Relaxed structures: CoCu

The crystal structure of CoCu was changed from C2/m to CuPt type or CsCl type. The composition was held, and the atoms and the lattice relaxed within each structure's symmetry.

CoCu (Pm-3m), spin-polarized, unstable to distortion according to a learned potential, relaxed in PBEsol (GPAW):
{"group": "Pm-3m", "cell": {"a": 2.797}, "sites": [["Co", "1a", 0, 0, 0], ["Cu", "1b", 0.5, 0.5, 0.5]]}
